Relaxed structures: La2PdCu3As4

In La2PdCu3As4, one La atom in 8 was replaced by Y or Ba. All runs used one cell of 40 atoms, in which the atoms and the lattice relaxed.

La2PdCu3As4 (P-4m2), relaxed in PBEsol:
{"group": "P-4m2", "cell": {"a": 4.295, "c": 9.809}, "sites": [["As", "1c", 0.5, 0.5, 0.5], ["As", "1d", 0, 0, 0.5], ["As", "2g", 0, 0.5, 0.1369], ["Cu", "1b", 0.5, 0.5, 0], ["Cu", "2g", 0, 0.5, 0.3782], ["La", "2g", 0, 0.5, 0.7522], ["Pd", "1a", 0, 0, 0]]}

La2PdCu3As4 (P-4m2), relaxed in HSE06:
{"group": "P-4m2", "cell": {"a": 4.301, "c": 10.103}, "sites": [["As", "1c", 0.5, 0.5, 0.5], ["As", "1d", 0, 0, 0.5], ["As", "2g", 0, 0.5, 0.1391], ["Cu", "1b", 0.5, 0.5, 0], ["Cu", "2g", 0, 0.5, 0.3752], ["La", "2g", 0, 0.5, 0.7554], ["Pd", "1a", 0, 0, 0]]}

Y substituting for La in La2PdCu3As4 (P-4m2), 1 in 8, relaxed in r2SCAN:
40
Lattice="0 -8.647 0 -8.6788 0 0 -4.3394 4.3235 -9.8932" pbc="T T T"
Pd -8.679 -4.328 -9.88
Cu -10.847 -2.162 -9.888
Cu -6.511 -2.162 -9.888
Pd -8.679 0.005 -9.88
Pd -4.339 0.071 -9.859
Cu -10.906 2.162 -9.866
Cu -6.452 2.162 -9.866
Pd -4.339 4.252 -9.859
As -10.859 -4.339 -8.519
As -6.499 -4.339 -8.519
As -10.859 0.015 -8.519
As -6.499 0.015 -8.519
Y -4.339 2.162 -7.504
La -8.679 -2.162 -7.439
La -4.339 -2.162 -7.447
La -8.679 2.162 -7.445
Cu -10.873 -4.353 -6.146
Cu -6.484 -4.353 -6.146
Cu -10.873 0.03 -6.146
Cu -6.484 0.03 -6.146
As -4.339 -4.354 -4.96
As -8.679 -4.346 -4.966
As -6.494 -2.162 -4.967
As -2.185 -2.162 -4.967
As -8.679 0.023 -4.966
As -4.339 0.031 -4.96
As -6.491 -6.485 -4.939
As -2.187 -6.485 -4.939
Cu -8.679 -2.162 -3.814
Cu -4.339 -2.162 -3.763
Cu -8.679 -6.485 -3.732
Cu -4.339 -6.485 -3.722
La -6.508 -4.318 -2.446
La -2.171 -4.318 -2.446
La -6.508 -0.005 -2.446
La -2.171 -0.005 -2.446
As -8.679 -2.162 -1.429
As -4.339 -2.162 -1.368
As -8.679 -6.485 -1.336
As -4.339 -6.485 -1.347

Y substituting for La in La2PdCu3As4 (P-4m2), 1 in 8, relaxed in PBEsol:
40
Lattice="0 -8.5309 0 -8.5536 0 0 -4.2768 4.2655 -9.8553" pbc="T T T"
Cu -10.696 -2.133 -9.848
Cu -6.411 -2.133 -9.848
Pd -8.554 0.009 -9.841
Pd -4.277 0.045 -9.834
Cu -10.726 2.133 -9.84
Cu -6.381 2.133 -9.84
Pd -4.277 4.22 -9.834
Pd -8.554 4.256 -9.841
As -10.701 -4.279 -8.496
As -6.406 -4.279 -8.496
As -10.701 0.013 -8.496
As -6.406 0.013 -8.496
Y -4.277 2.133 -7.483
La -8.554 -2.133 -7.406
La -4.277 -2.133 -7.412
La -8.554 2.133 -7.409
Cu -10.716 -4.293 -6.145
Cu -6.391 -4.293 -6.145
Cu -10.716 0.028 -6.145
Cu -6.391 0.028 -6.145
As -6.398 -6.398 -4.921
As -2.156 -6.398 -4.921
As -8.554 -4.284 -4.944
As -4.277 -4.292 -4.936
As -6.402 -2.133 -4.945
As -2.152 -2.133 -4.945
As -8.554 0.018 -4.944
As -4.277 0.026 -4.936
Cu -8.554 -2.133 -3.763
Cu -8.554 -6.398 -3.7
Cu -4.277 -6.398 -3.68
Cu -4.277 -2.133 -3.723
La -6.414 -4.262 -2.44
La -2.139 -4.262 -2.44
La -6.414 -0.003 -2.44
La -2.139 -0.003 -2.44
As -8.554 -2.133 -1.399
As -4.277 -2.133 -1.355
As -8.554 -6.398 -1.33
As -4.277 -6.398 -1.327

Y substituting for La in La2PdCu3As4 (P-4m2), 1 in 8, relaxed in HSE06:
40
Lattice="0 -8.5573 0 -8.5803 0 0 -4.2902 4.2787 -10.1169" pbc="T T T"
Cu -10.732 -2.139 -10.109
Cu -6.428 -2.139 -10.109
Pd -8.58 0.01 -10.101
Pd -4.29 0.044 -10.094
Cu -10.748 2.139 -10.105
Cu -6.413 2.139 -10.105
Pd -4.29 4.234 -10.094
Pd -8.58 4.269 -10.101
As -10.737 -4.295 -8.7
As -6.423 -4.295 -8.7
As -10.737 0.017 -8.7
As -6.423 0.017 -8.7
Y -4.29 2.139 -7.741
La -8.58 -2.139 -7.628
La -4.29 -2.139 -7.632
La -8.58 2.139 -7.63
Cu -10.757 -4.314 -6.332
Cu -6.404 -4.314 -6.332
Cu -10.757 0.035 -6.332
Cu -6.404 0.035 -6.332
As -8.58 -4.297 -5.075
As -4.29 -4.307 -5.063
As -6.423 -2.139 -5.078
As -2.157 -2.139 -5.078
As -8.58 0.018 -5.075
As -4.29 0.028 -5.063
As -6.418 -6.418 -5.048
As -2.162 -6.418 -5.048
Cu -8.58 -6.418 -3.778
Cu -4.29 -6.418 -3.751
Cu -8.58 -2.139 -3.838
Cu -4.29 -2.139 -3.801
La -6.435 -4.275 -2.475
La -2.145 -4.275 -2.475
La -6.435 -0.003 -2.475
La -2.145 -0.003 -2.475
As -8.58 -2.139 -1.45
As -8.58 -6.418 -1.39
As -4.29 -6.418 -1.38
As -4.29 -2.139 -1.413

Ba substituting for La in La2PdCu3As4 (P-4m2), 1 in 8, relaxed in r2SCAN:
40
Lattice="0 -8.7666 0 -8.7449 0 0 -4.3725 4.3833 -9.8487" pbc="T T T"
Cu -10.927 -2.192 -9.846
Cu -6.562 -2.192 -9.846
As -10.909 -4.347 -8.507
As -6.581 -4.347 -8.507
As -10.909 -0.036 -8.507
As -6.581 -0.036 -8.507
La -8.745 -2.192 -7.416
La -4.372 -2.192 -7.41
La -8.745 2.192 -7.415
Ba -4.372 2.192 -7.412
Cu -10.913 -4.363 -6.085
Cu -6.577 -4.363 -6.085
Cu -10.913 -0.021 -6.085
Cu -6.577 -0.021 -6.085
As -10.899 -6.575 -4.916
As -6.59 -6.575 -4.916
As -8.745 -4.372 -4.9
As -4.372 -4.351 -4.905
As -6.568 -2.192 -4.902
As -2.177 -2.192 -4.902
As -8.745 -0.011 -4.9
As -4.372 -0.032 -4.905
Cu -8.745 -6.575 -3.757
Cu -4.372 -6.575 -3.774
Cu -8.745 -2.192 -3.708
Cu -4.372 -2.192 -3.741
La -6.557 -4.387 -2.438
La -2.188 -4.387 -2.438
La -6.557 0.003 -2.438
La -2.188 0.003 -2.438
As -8.745 -6.575 -1.373
As -4.372 -6.575 -1.374
As -8.745 -2.192 -1.309
As -4.372 -2.192 -1.349
Pd -8.745 -8.702 -0.041
Pd -8.745 -4.447 -0.041
Pd -4.372 -4.393 -0.022
Cu -6.52 -2.192 -0.027
Cu -2.225 -2.192 -0.027
Pd -4.372 0.009 -0.022

Ba substituting for La in La2PdCu3As4 (P-4m2), 1 in 8, relaxed in PBEsol:
40
Lattice="0 -8.634 0 -8.6187 0 0 -4.3094 4.317 -9.814" pbc="T T T"
As -10.755 -4.287 -8.486
As -6.482 -4.287 -8.486
As -10.755 -0.03 -8.486
As -6.482 -0.03 -8.486
La -8.619 -2.158 -7.39
La -4.309 -2.158 -7.384
La -8.619 2.158 -7.388
Ba -4.309 2.158 -7.373
Cu -10.754 -4.296 -6.091
Cu -6.483 -4.296 -6.091
Cu -10.754 -0.021 -6.091
Cu -6.483 -0.021 -6.091
As -10.744 -6.475 -4.9
As -6.493 -6.475 -4.9
As -8.619 -4.306 -4.885
As -4.309 -4.288 -4.893
As -6.473 -2.158 -4.886
As -2.146 -2.158 -4.886
As -8.619 -0.011 -4.885
As -4.309 -0.029 -4.893
Cu -8.619 -6.475 -3.717
Cu -4.309 -6.475 -3.739
Cu -8.619 -2.158 -3.672
Cu -4.309 -2.158 -3.704
La -6.463 -4.318 -2.432
La -2.156 -4.318 -2.432
La -6.463 0.001 -2.432
La -2.156 0.001 -2.432
As -8.619 -6.475 -1.356
As -4.309 -6.475 -1.363
As -8.619 -2.158 -1.299
As -4.309 -2.158 -1.337
Pd -8.619 -8.584 -0.029
Pd -4.309 -8.624 -0.02
Cu -6.459 -6.475 -0.005
Cu -2.16 -6.475 -0.005
Pd -8.619 -4.367 -0.029
Pd -4.309 -4.327 -0.02
Cu -6.432 -2.158 -0.017
Cu -2.187 -2.158 -0.017

Ba substituting for La in La2PdCu3As4 (P-4m2), 1 in 8, relaxed in HSE06:
40
Lattice="0 -8.6236 0 -8.6134 0 0 -4.3067 4.3118 -10.1617" pbc="T T T"
As -10.741 -4.277 -8.766
As -6.486 -4.277 -8.766
As -10.741 -0.035 -8.766
As -6.486 -0.035 -8.766
La -8.613 -2.156 -7.697
La -4.307 -2.156 -7.698
La -8.613 2.156 -7.7
Ba -4.307 2.156 -7.639
Cu -10.74 -4.284 -6.35
Cu -6.487 -4.284 -6.35
Cu -10.74 -0.027 -6.35
Cu -6.487 -0.027 -6.35
As -10.727 -6.468 -5.069
As -6.499 -6.468 -5.069
As -8.613 -4.304 -5.055
As -4.307 -4.273 -5.064
As -6.465 -2.156 -5.056
As -2.148 -2.156 -5.056
As -8.613 -0.008 -5.055
As -4.307 -0.039 -5.064
Cu -4.307 -6.468 -3.85
Cu -8.613 -6.468 -3.799
Cu -8.613 -2.156 -3.761
Cu -4.307 -2.156 -3.787
La -6.46 -4.314 -2.481
La -2.153 -4.314 -2.481
La -6.46 0.002 -2.481
La -2.153 0.002 -2.481
As -4.307 -6.468 -1.45
As -8.613 -6.468 -1.419
As -8.613 -2.156 -1.37
As -4.307 -2.156 -1.401
Pd -8.613 -8.576 -0.028
Pd -4.307 -8.606 -0.031
Cu -6.444 -6.468 -0.006
Cu -2.169 -6.468 -0.006
Pd -8.613 -4.359 -0.028
Pd -4.307 -4.33 -0.031
Cu -6.443 -2.156 -0.008
Cu -2.17 -2.156 -0.008
